Relaxed structures: SrCdAlSi2

In SrCdAlSi2, every Sr atom was replaced by Ca or Ba. Each began in the structure of SrCdAlSi2, and the atoms and the lattice relaxed within its symmetry.

CaCdAlSi2 (P3m1), held on the lattice of SrCdAlSi2, relaxed in PBE (VASP):
{"group": "P3m1", "cell": {"a": 4.308, "c": 7.564}, "sites": [["Al", "1a", 0, 0, 0.3734], ["Ca", "1b", "1/3", "2/3", 0.0004], ["Cd", "1c", "2/3", "1/3", 0.6267], ["Si", "1a", 0, 0, 0.7381], ["Si", "1c", "2/3", "1/3", 0.2616]]}
